Relaxed structures: Ga3TeSeS

Sheets with different numbers of layers were taken from layered Ga3TeSeS, stacked as in the bulk. Each sheet stands free in vacuum, and its atoms and in-plane lattice relaxed.

Ga3TeSeS (Cm), relaxed in rVV10 (our DFT code):
{"group": "Cm", "cell": {"a": 16.508, "b": 3.902, "c": 12.069, "beta": 124.22}, "sites": [["Ga", "2a", 0.0662, 0, 0.9812], ["Ga", "2a", 0.1086, 0.5, 0.3627], ["Ga", "2a", 0.2396, 0.5, 0.3221], ["Ga", "2a", 0.2633, 0, 0.6722], ["Ga", "2a", 0.3989, 0, 0.639], ["Ga", "2a", 0.4338, 0.5, 0.0198], ["S", "2a", 0.1588, 0.5, 0.5881], ["S", "2a", 0.4039, 0.5, 0.5218], ["Se", "2a", 0.0713, 0.5, 0.8501], ["Se", "2a", 0.2421, 0, 0.1894], ["Te", "2a", 0.3007, 0, 0.9177], ["Te", "2a", 0.4768, 0.5, 0.2699]]}

Ga3TeSeS (Cm), relaxed in r2SCAN+D3(BJ) (our DFT code):
{"group": "Cm", "cell": {"a": 16.592, "b": 3.814, "c": 11.968, "beta": 125.36}, "sites": [["Ga", "2a", 0.065, 0, 0.9823], ["Ga", "2a", 0.1102, 0.5, 0.3616], ["Ga", "2a", 0.238, 0.5, 0.3223], ["Ga", "2a", 0.2647, 0, 0.6714], ["Ga", "2a", 0.3973, 0, 0.6402], ["Ga", "2a", 0.4355, 0.5, 0.0189], ["S", "2a", 0.1614, 0.5, 0.5869], ["S", "2a", 0.401, 0.5, 0.5234], ["Se", "2a", 0.0683, 0.5, 0.8521], ["Se", "2a", 0.239, 0, 0.1906], ["Te", "2a", 0.3039, 0, 0.9164], ["Te", "2a", 0.4797, 0.5, 0.2681]]}

Ga3TeSeS (Cm), relaxed in LDA (CP2K):
{"group": "Cm", "cell": {"a": 16.269, "b": 3.783, "c": 11.79, "beta": 124.86}, "sites": [["Ga", "2a", 0.0655, 0, 0.982], ["Ga", "2a", 0.1095, 0.5, 0.362], ["Ga", "2a", 0.2387, 0.5, 0.3219], ["Ga", "2a", 0.264, 0, 0.6714], ["Ga", "2a", 0.3978, 0, 0.6393], ["Ga", "2a", 0.4349, 0.5, 0.0198], ["S", "2a", 0.1593, 0.5, 0.588], ["S", "2a", 0.4032, 0.5, 0.5221], ["Se", "2a", 0.0706, 0.5, 0.8509], ["Se", "2a", 0.2415, 0, 0.1894], ["Te", "2a", 0.3015, 0, 0.9174], ["Te", "2a", 0.4774, 0.5, 0.2698]]}

A sheet of Ga3TeSeS (Cm), 1 layer, relaxed in HSE06+D3 (VASP):
12
Lattice="10.0409 -0.0012 0 -0.7247 3.7467 0 0 0 17.9903" pbc="T T F"
Se 2.168 0.419 6.52
Se 8.58 1.66 6.552
S 5.013 2.913 6.623
Ga 6.381 1.234 7.626
Ga 2.916 2.508 7.629
Ga 0.003 0.001 7.68
Ga 0.012 0.002 10.136
Ga 6.347 1.228 10.077
Ga 2.967 2.517 10.076
S 5.019 2.914 11.07
Te 2.242 0.434 11.472
Te 8.521 1.648 11.475

A sheet of Ga3TeSeS (Cm), 1 layer, relaxed in rVV10 (our DFT code):
12
Lattice="10.2301 -0.0035 0 -0.7393 3.8217 0 0 0 17.9903" pbc="T T F"
Se 2.21 0.427 6.478
Se 8.742 1.691 6.511
S 5.104 2.97 6.594
Ga 6.502 1.258 7.611
Ga 2.968 2.557 7.618
Ga 0.003 0.001 7.67
Ga 6.471 1.252 10.088
Ga 3.019 2.566 10.089
Ga 0.013 0.003 10.154
S 5.111 2.971 11.095
Te 2.288 0.443 11.512
Te 8.681 1.679 11.515

A sheet of Ga3TeSeS (Cm), 1 layer, relaxed in r2SCAN+D3(BJ) (our DFT code):
12
Lattice="10.0277 -0.0032 0 -0.7246 3.7457 0 0 0 17.9903" pbc="T T F"
Se 2.165 0.419 6.53
Se 8.569 1.658 6.564
S 5.004 2.911 6.632
Ga 6.373 1.233 7.635
Ga 2.909 2.506 7.64
Ga 0.003 0.001 7.693
Ga 0.013 0.003 10.129
Ga 6.338 1.226 10.066
Ga 2.961 2.516 10.065
S 5.011 2.912 11.058
Te 2.243 0.434 11.461
Te 8.509 1.646 11.463

A sheet of Ga3TeSeS (Cm), 1 layer, relaxed in LDA (CP2K):
12
Lattice="9.9166 -0.0044 0 -0.717 3.7066 0 0 0 17.9903" pbc="T T F"
Se 2.141 0.414 6.528
Se 8.474 1.639 6.567
S 4.95 2.88 6.638
Ga 0.005 0.001 7.705
Ga 6.3 1.219 7.652
Ga 2.878 2.479 7.651
Ga 0.015 0.003 10.115
Ga 6.263 1.212 10.058
Ga 2.927 2.489 10.052
S 4.954 2.881 11.061
Te 2.219 0.429 11.455
Te 8.415 1.628 11.455

A sheet of Ga3TeSeS (Cm), 2 layers, relaxed in HSE06+D3 (VASP):
24
Lattice="10.0401 0.0003 0 -0.7241 3.7436 0 0 0 26.1566" pbc="T T F"
Se 2.168 0.419 6.394
Se 8.57 1.658 6.428
S 5.012 2.911 6.499
Ga 0 0 7.548
Ga 6.374 1.233 7.508
Ga 2.917 2.506 7.505
Ga 0.012 0.002 10
Ga 6.337 1.226 9.961
Ga 2.97 2.516 9.951
S 5.014 2.912 10.963
Te 2.238 0.433 11.337
Te 8.521 1.648 11.336
Se 0.657 2.069 14.825
Se 7.066 3.309 14.846
S 4.229 0.818 14.905
Ga 2.138 0.414 15.923
Ga 4.867 2.883 15.911
Ga 8.528 1.65 15.975
Ga 2.186 0.423 18.368
Ga 8.541 1.652 18.428
Ga 4.835 2.877 18.363
S 4.236 0.819 19.364
Te 0.732 2.083 19.762
Te 7.007 3.297 19.765

A sheet of Ga3TeSeS (Cm), 2 layers, relaxed in rVV10 (our DFT code):
24
Lattice="10.2484 -0.0026 0 -0.7403 3.8269 0 0 0 26.1566" pbc="T T F"
Se 2.212 0.428 6.468
Se 8.739 1.69 6.504
S 5.109 2.973 6.584
Ga 6.498 1.257 7.61
Ga 2.973 2.56 7.606
Ga 9.504 3.823 7.645
Ga 0.012 0.002 10.124
Ga 6.462 1.25 10.092
Ga 3.029 2.571 10.078
S 5.11 2.974 11.115
Te 2.285 0.442 11.484
Te 8.694 1.682 11.479
Se 0.674 2.116 14.676
Se 7.214 3.38 14.692
S 4.32 0.836 14.754
Ga 2.19 0.424 15.8
Ga 4.97 2.946 15.779
Ga 8.704 1.684 15.857
Ga 2.236 0.433 18.27
Ga 8.721 1.687 18.338
Ga 4.94 2.941 18.26
S 4.327 0.837 19.275
Te 0.756 2.131 19.686
Te 7.152 3.369 19.692

A sheet of Ga3TeSeS (Cm), 2 layers, relaxed in r2SCAN+D3(BJ) (our DFT code):
24
Lattice="10.0326 -0.0024 0 -0.7246 3.7459 0 0 0 26.1566" pbc="T T F"
Se 2.161 0.418 6.5
Se 8.556 1.655 6.535
S 5.001 2.91 6.604
Ga 6.361 1.231 7.613
Ga 2.907 2.505 7.61
Ga 9.302 3.742 7.652
Ga 6.322 1.223 10.047
Ga 2.961 2.516 10.035
Ga 0.007 0.001 10.083
S 5.002 2.911 11.052
Te 2.232 0.432 11.416
Te 8.507 1.646 11.413
Se 0.661 2.071 14.744
S 4.233 0.819 14.819
Se 7.067 3.31 14.766
Ga 2.143 0.415 15.838
Ga 4.869 2.885 15.826
Ga 8.526 1.649 15.896
Ga 2.189 0.424 18.262
Ga 8.54 1.652 18.33
Ga 4.836 2.879 18.258
S 4.238 0.82 19.256
Te 0.741 2.086 19.654
Te 7.006 3.298 19.66

A sheet of Ga3TeSeS (Cm), 2 layers, relaxed in LDA (CP2K):
24
Lattice="9.933 -0.0032 0 -0.7177 3.7103 0 0 0 26.1566" pbc="T T F"
Se 2.152 0.416 6.578
Se 8.481 1.641 6.615
S 4.962 2.884 6.686
Ga 0.007 0.001 7.742
Ga 6.306 1.22 7.705
Ga 2.889 2.483 7.701
Ga 6.265 1.212 10.114
Ga 2.942 2.494 10.103
Ga 0.021 0.004 10.15
S 4.963 2.885 11.13
Te 2.223 0.43 11.494
Te 8.432 1.631 11.484
S 4.18 0.809 14.742
Se 0.645 2.049 14.661
Se 6.986 3.276 14.685
Ga 2.112 0.409 15.773
Ga 8.431 1.631 15.83
Ga 4.808 2.855 15.763
Ga 2.158 0.417 18.173
Ga 8.448 1.634 18.24
Ga 4.773 2.848 18.172
S 4.185 0.81 19.181
Te 0.725 2.065 19.571
Te 6.925 3.264 19.573
